Relaxed structures: Ga2Al2N3P

Biaxial strain was applied to Ga2Al2N3P in the (0001) plane. Positive strain is tensile. Indices refer to the conventional cell of the ordered crystal (R3m). The atoms and the rest of the lattice relaxed, so that the only stress is the imposed one.

Ga2Al2N3P (R3m), -1% biaxial strain in the (0001) plane, relaxed in r2SCAN (VASP):
{"group": "R3m", "cell": {"a": 3.249, "c": 33.177}, "sites": [["Al", "3a", 0, 0, 0.2462], ["Al", "3a", 0, 0, 0.7606], ["Ga", "3a", 0, 0, 0.5034], ["Ga", "3a", 0, 0, 0.9883], ["N", "3a", 0, 0, 0.1892], ["N", "3a", 0, 0, 0.4436], ["N", "3a", 0, 0, 0.9292], ["P", "3a", 0, 0, 0.6896]]}

Ga2Al2N3P (R3m), -1% biaxial strain in the (0001) plane, relaxed in PBEsol (VASP):
{"group": "R3m", "cell": {"a": 3.232, "c": 33.44}, "sites": [["Al", "3a", 0, 0, 0.2457], ["Al", "3a", 0, 0, 0.7613], ["Ga", "3a", 0, 0, 0.5034], ["Ga", "3a", 0, 0, 0.9871], ["N", "3a", 0, 0, 0.1891], ["N", "3a", 0, 0, 0.4442], ["N", "3a", 0, 0, 0.9289], ["P", "3a", 0, 0, 0.6903]]}

Ga2Al2N3P (R3m), -0.5% biaxial strain in the (0001) plane, relaxed in r2SCAN (VASP):
{"group": "R3m", "cell": {"a": 3.265, "c": 33.103}, "sites": [["Al", "3a", 0, 0, 0.2463], ["Al", "3a", 0, 0, 0.7606], ["Ga", "3a", 0, 0, 0.5034], ["Ga", "3a", 0, 0, 0.9884], ["N", "3a", 0, 0, 0.1891], ["N", "3a", 0, 0, 0.4436], ["N", "3a", 0, 0, 0.9291], ["P", "3a", 0, 0, 0.6895]]}

Ga2Al2N3P (R3m), -0.5% biaxial strain in the (0001) plane, relaxed in PBEsol (VASP):
{"group": "R3m", "cell": {"a": 3.249, "c": 33.316}, "sites": [["Al", "3a", 0, 0, 0.2388], ["Al", "3a", 0, 0, 0.7541], ["Ga", "3a", 0, 0, 0.0126], ["Ga", "3a", 0, 0, 0.4965], ["N", "3a", 0, 0, 0.0711], ["N", "3a", 0, 0, 0.556], ["N", "3a", 0, 0, 0.811], ["P", "3a", 0, 0, 0.31]]}

Ga2Al2N3P (R3m), +0.5% biaxial strain in the (0001) plane, relaxed in r2SCAN (VASP):
{"group": "R3m", "cell": {"a": 3.298, "c": 32.956}, "sites": [["Al", "3a", 0, 0, 0.2393], ["Al", "3a", 0, 0, 0.7536], ["Ga", "3a", 0, 0, 0.0113], ["Ga", "3a", 0, 0, 0.4964], ["N", "3a", 0, 0, 0.0709], ["N", "3a", 0, 0, 0.5566], ["N", "3a", 0, 0, 0.811], ["P", "3a", 0, 0, 0.3108]]}

Ga2Al2N3P (R3m), +0.5% biaxial strain in the (0001) plane, relaxed in PBEsol (VASP):
{"group": "R3m", "cell": {"a": 3.281, "c": 33.096}, "sites": [["Al", "3a", 0, 0, 0.2461], ["Al", "3a", 0, 0, 0.7611], ["Ga", "3a", 0, 0, 0.5036], ["Ga", "3a", 0, 0, 0.988], ["N", "3a", 0, 0, 0.1889], ["N", "3a", 0, 0, 0.4438], ["N", "3a", 0, 0, 0.929], ["P", "3a", 0, 0, 0.6896]]}

Ga2Al2N3P (R3m), +1% biaxial strain in the (0001) plane, relaxed in r2SCAN (VASP):
{"group": "R3m", "cell": {"a": 3.314, "c": 32.878}, "sites": [["Al", "3a", 0, 0, 0.2393], ["Al", "3a", 0, 0, 0.7535], ["Ga", "3a", 0, 0, 0.0111], ["Ga", "3a", 0, 0, 0.4964], ["N", "3a", 0, 0, 0.0709], ["N", "3a", 0, 0, 0.5566], ["N", "3a", 0, 0, 0.8111], ["P", "3a", 0, 0, 0.311]]}

Ga2Al2N3P (R3m), +1% biaxial strain in the (0001) plane, relaxed in PBEsol (VASP):
{"group": "R3m", "cell": {"a": 3.298, "c": 32.997}, "sites": [["Al", "3a", 0, 0, 0.2389], ["Al", "3a", 0, 0, 0.7537], ["Ga", "3a", 0, 0, 0.0118], ["Ga", "3a", 0, 0, 0.4964], ["N", "3a", 0, 0, 0.071], ["N", "3a", 0, 0, 0.5563], ["N", "3a", 0, 0, 0.8112], ["P", "3a", 0, 0, 0.3106]]}

Ga2Al2N3P (R3m), +1% biaxial strain in the (0001) plane, other dimensions held, relaxed in r2SCAN (VASP):
{"group": "R3m", "cell": {"a": 3.314, "c": 33.035}, "sites": [["Al", "3a", 0, 0, 0.2394], ["Al", "3a", 0, 0, 0.7536], ["Ga", "3a", 0, 0, 0.0112], ["Ga", "3a", 0, 0, 0.4964], ["N", "3a", 0, 0, 0.0709], ["N", "3a", 0, 0, 0.5566], ["N", "3a", 0, 0, 0.811], ["P", "3a", 0, 0, 0.311]]}

Ga2Al2N3P (R3m), +1% biaxial strain in the (0001) plane, other dimensions held, relaxed in PBEsol (VASP):
{"group": "R3m", "cell": {"a": 3.298, "c": 33.199}, "sites": [["Al", "3a", 0, 0, 0.239], ["Al", "3a", 0, 0, 0.7538], ["Ga", "3a", 0, 0, 0.0119], ["Ga", "3a", 0, 0, 0.4964], ["N", "3a", 0, 0, 0.071], ["N", "3a", 0, 0, 0.5563], ["N", "3a", 0, 0, 0.8111], ["P", "3a", 0, 0, 0.3106]]}
